Relaxed structures: RuCo3NiSi10

Biaxial strain was applied to RuCo3NiSi10 in the (001) plane. Positive strain is tensile. Indices refer to the conventional cell of the ordered crystal (Imm2). The atoms and the rest of the lattice relaxed, so that the only stress is the imposed one.

RuCo3NiSi10 (Imm2), relaxed in PBEsol (VASP):
{"group": "Imm2", "cell": {"a": 3.777, "b": 5.44, "c": 19.018}, "sites": [["Co", "2a", 0, 0, 0.3977], ["Co", "2a", 0, 0, 0.8017], ["Co", "2a", 0, 0, 0.9961], ["Ni", "2a", 0, 0, 0.2034], ["Ru", "2a", 0, 0, 0.6017], ["Si", "4d", 0, 0.2281, 0.0976], ["Si", "4d", 0, 0.2536, 0.8995], ["Si", "4d", 0, 0.254, 0.7051], ["Si", "4d", 0, 0.2546, 0.4952], ["Si", "4d", 0, 0.2559, 0.3023]]}

RuCo3NiSi10 (Imm2), +1% biaxial strain in the (001) plane, relaxed in r2SCAN (VASP):
{"group": "Imm2", "cell": {"a": 3.814, "b": 5.499, "c": 18.826}, "sites": [["Co", "2a", 0, 0, 0.398], ["Co", "2a", 0, 0, 0.8015], ["Co", "2a", 0, 0, 0.9958], ["Ni", "2a", 0, 0, 0.2037], ["Ru", "2a", 0, 0, 0.6016], ["Si", "4d", 0, 0.2294, 0.0977], ["Si", "4d", 0, 0.2574, 0.8994], ["Si", "4d", 0, 0.2578, 0.705], ["Si", "4d", 0, 0.2589, 0.4952], ["Si", "4d", 0, 0.2594, 0.3024]]}

RuCo3NiSi10 (Imm2), +1% biaxial strain in the (001) plane, relaxed in PBEsol (VASP):
{"group": "Imm2", "cell": {"a": 3.815, "b": 5.495, "c": 18.818}, "sites": [["Co", "2a", 0, 0, 0.3979], ["Co", "2a", 0, 0, 0.8016], ["Co", "2a", 0, 0, 0.9958], ["Ni", "2a", 0, 0, 0.2037], ["Ru", "2a", 0, 0, 0.6015], ["Si", "4d", 0, 0.2303, 0.0977], ["Si", "4d", 0, 0.2572, 0.7049], ["Si", "4d", 0, 0.2574, 0.8994], ["Si", "4d", 0, 0.2583, 0.4953], ["Si", "4d", 0, 0.2593, 0.3024]]}

RuCo3NiSi10 (Imm2), +2% biaxial strain in the (001) plane, relaxed in r2SCAN (VASP):
{"group": "Imm2", "cell": {"a": 3.852, "b": 5.554, "c": 18.595}, "sites": [["Co", "2a", 0, 0, 0.3982], ["Co", "2a", 0, 0, 0.8013], ["Co", "2a", 0, 0, 0.9954], ["Ni", "2a", 0, 0, 0.204], ["Ru", "2a", 0, 0, 0.6016], ["Si", "4d", 0, 0.232, 0.0977], ["Si", "4d", 0, 0.2619, 0.8994], ["Si", "4d", 0, 0.262, 0.7049], ["Si", "4d", 0, 0.263, 0.4953], ["Si", "4d", 0, 0.2633, 0.3025]]}

RuCo3NiSi10 (Imm2), +2% biaxial strain in the (001) plane, relaxed in PBEsol (VASP):
{"group": "Imm2", "cell": {"a": 3.853, "b": 5.549, "c": 18.582}, "sites": [["Co", "2a", 0, 0, 0.3981], ["Co", "2a", 0, 0, 0.8015], ["Co", "2a", 0, 0, 0.9954], ["Ni", "2a", 0, 0, 0.204], ["Ru", "2a", 0, 0, 0.6015], ["Si", "4d", 0, 0.2329, 0.0977], ["Si", "4d", 0, 0.2612, 0.7048], ["Si", "4d", 0, 0.2618, 0.8994], ["Si", "4d", 0, 0.2624, 0.4953], ["Si", "4d", 0, 0.2632, 0.3025]]}

RuCo3NiSi10 (Imm2), +3% biaxial strain in the (001) plane, relaxed in r2SCAN (VASP):
{"group": "Imm2", "cell": {"a": 3.89, "b": 5.608, "c": 18.376}, "sites": [["Co", "2a", 0, 0, 0.3984], ["Co", "2a", 0, 0, 0.8012], ["Co", "2a", 0, 0, 0.9951], ["Ni", "2a", 0, 0, 0.2043], ["Ru", "2a", 0, 0, 0.6016], ["Si", "4d", 0, 0.2345, 0.0977], ["Si", "4d", 0, 0.2653, 0.7048], ["Si", "4d", 0, 0.2656, 0.8993], ["Si", "4d", 0, 0.2667, 0.3027], ["Si", "4d", 0, 0.2668, 0.4953]]}

RuCo3NiSi10 (Imm2), +3% biaxial strain in the (001) plane, relaxed in PBEsol (VASP):
{"group": "Imm2", "cell": {"a": 3.891, "b": 5.603, "c": 18.354}, "sites": [["Co", "2a", 0, 0, 0.3983], ["Co", "2a", 0, 0, 0.8015], ["Co", "2a", 0, 0, 0.9951], ["Ni", "2a", 0, 0, 0.2044], ["Ru", "2a", 0, 0, 0.6012], ["Si", "4d", 0, 0.2355, 0.0978], ["Si", "4d", 0, 0.2642, 0.7047], ["Si", "4d", 0, 0.2656, 0.8993], ["Si", "4d", 0, 0.2664, 0.4953], ["Si", "4d", 0, 0.2666, 0.3027]]}

RuCo3NiSi10 (Imm2), +3% biaxial strain in the (001) plane, other dimensions held, relaxed in r2SCAN (VASP):
{"group": "Imm2", "cell": {"a": 3.89, "b": 5.608, "c": 19.025}, "sites": [["Co", "2a", 0, 0, 0.3979], ["Co", "2a", 0, 0, 0.8017], ["Co", "2a", 0, 0, 0.9955], ["Ni", "2a", 0, 0, 0.2038], ["Ru", "2a", 0, 0, 0.6017], ["Si", "4d", 0, 0.2308, 0.0974], ["Si", "4d", 0, 0.2588, 0.7049], ["Si", "4d", 0, 0.2595, 0.8995], ["Si", "4d", 0, 0.2601, 0.4954], ["Si", "4d", 0, 0.2613, 0.3026]]}

RuCo3NiSi10 (Imm2), +3% biaxial strain in the (001) plane, other dimensions held, relaxed in PBEsol (VASP):
{"group": "Imm2", "cell": {"a": 3.891, "b": 5.603, "c": 19.018}, "sites": [["Co", "2a", 0, 0, 0.3977], ["Co", "2a", 0, 0, 0.8019], ["Co", "2a", 0, 0, 0.9955], ["Ni", "2a", 0, 0, 0.2039], ["Ru", "2a", 0, 0, 0.6015], ["Si", "4d", 0, 0.2318, 0.0975], ["Si", "4d", 0, 0.2578, 0.7048], ["Si", "4d", 0, 0.2592, 0.8995], ["Si", "4d", 0, 0.2596, 0.4954], ["Si", "4d", 0, 0.261, 0.3025]]}
